Crystal record: InTiCN (R3m)

The starting structure is that of TiN (Fm-3m), with 1/2 of the Ti replaced by In and 1/2 of the N replaced by C in one ordered arrangement.

How was it computed?
The geometry is from PBE (VASP, 520 eV cutoff) under symmetry constraints. Single-point runs followed with r2SCAN (VASP). Values from the machine-learned potential PET-MAD-S 1.6 follow a separate relaxation.

Computing times, on virtual CPUs of a shared server
Method | k-points | One run
PBE (VASP) | 14×14×14 | 4.8 min on 1 CPU
r2SCAN (VASP) | 14×14×14 | 9.7 min on 2 CPUs
PET-MAD-S 1.6 | n/a | under 1 s on 1 CPU
One run is the wall time to compute the 4-atom cell from scratch, at fixed geometry with those k-points, plus any analysis of its bands, orbitals and charges, which differs between methods.

A machine-learned potential finds that this structure, once disturbed, distorts and gains at least 11 meV per atom. The formation energy's elemental references include diamond-cubic C.

Where are the atoms?
The crystal is trigonal (R3m). Its primitive cell in POSCAR format:
InTiCN
1.0
-1.6074 2.7841 0
1.6074 2.7841 0
-1.6074 -0.928 -5.2505
C N Ti In
1 1 1 1
Direct
0.239 0.522 0.283
0.7587 0.4827 0.724
0.5041 0.9919 0.4878
0.9983 0.0035 0.0052

Ti has 3 C at 2.15 and 3 N at 2.23 Å; In has 3 C at 2.36 and 3 N at 2.37 Å.

What does the calculation predict?
Property | Method and value
Band gap (eV) | PBE gives 0.17, r2SCAN gives 0.41
Formation energy (eV/atom) | PBE gives −0.056, PET-MAD-S 1.6 gives −0.285
Volume per atom (Å³) | PBE gives 11.75, PET-MAD-S 1.6 gives 11.48

What is known of its stability?
At 0 K, PET-MAD-S 1.6 finds it unstable, with imaginary vibration at the zone centre (down to 82i cm⁻¹).